Relaxed structures: ThOSe

In ThOSe, a fraction x of the Se atoms was replaced by S. Every composition used one cell of 12 atoms with 4 of these sites, and the atoms and the lattice relaxed.

Th4O4Se3S (I4mm), relaxed in PBEsol:
{"group": "I4mm", "cell": {"a": 5.63, "c": 13.851}, "sites": [["O", "8c", 0.2488, 0.2488, 0.7496], ["S", "2a", 0, 0, 0.0725], ["Se", "2a", 0, 0, 0.5661], ["Se", "4b", 0, 0.5, 0.4326], ["Th", "2a", 0, 0, 0.3425], ["Th", "2a", 0, 0, 0.8473], ["Th", "4b", 0, 0.5, 0.154]]}

Th2O2SeS (P4mm), relaxed in r2SCAN:
{"group": "P4mm", "cell": {"a": 4.005, "c": 6.946}, "sites": [["O", "2c", 0, 0.5, 0.9986], ["S", "1b", 0.5, 0.5, 0.6433], ["Se", "1a", 0, 0, 0.3642], ["Th", "1a", 0, 0, 0.8047], ["Th", "1b", 0.5, 0.5, 0.1905]]}

Th2O2SeS (P4mm), relaxed in PBEsol:
{"group": "P4mm", "cell": {"a": 3.965, "c": 6.861}, "sites": [["O", "2c", 0, 0.5, 0.9986], ["S", "1b", 0.5, 0.5, 0.6406], ["Se", "1a", 0, 0, 0.3657], ["Th", "1a", 0, 0, 0.8046], ["Th", "1b", 0.5, 0.5, 0.192]]}

Th4O4SeS3 (I4mm), relaxed in PBEsol:
{"group": "I4mm", "cell": {"a": 5.589, "c": 13.549}, "sites": [["O", "8c", 0.2488, 0.2488, 0.2497], ["S", "2a", 0, 0, 0.9292], ["S", "4b", 0, 0.5, 0.0695], ["Se", "2a", 0, 0, 0.4343], ["Th", "2a", 0, 0, 0.1482], ["Th", "2a", 0, 0, 0.6542], ["Th", "4b", 0, 0.5, 0.3482]]}

ThOS (P4/nmm), relaxed in r2SCAN:
{"group": "P4/nmm", "origin": 2, "cell": {"a": 3.977, "c": 6.773}, "sites": [["O", "2a", 0.25, 0.75, 0], ["S", "2c", 0.25, 0.25, 0.3607], ["Th", "2c", 0.25, 0.25, 0.8005]]}
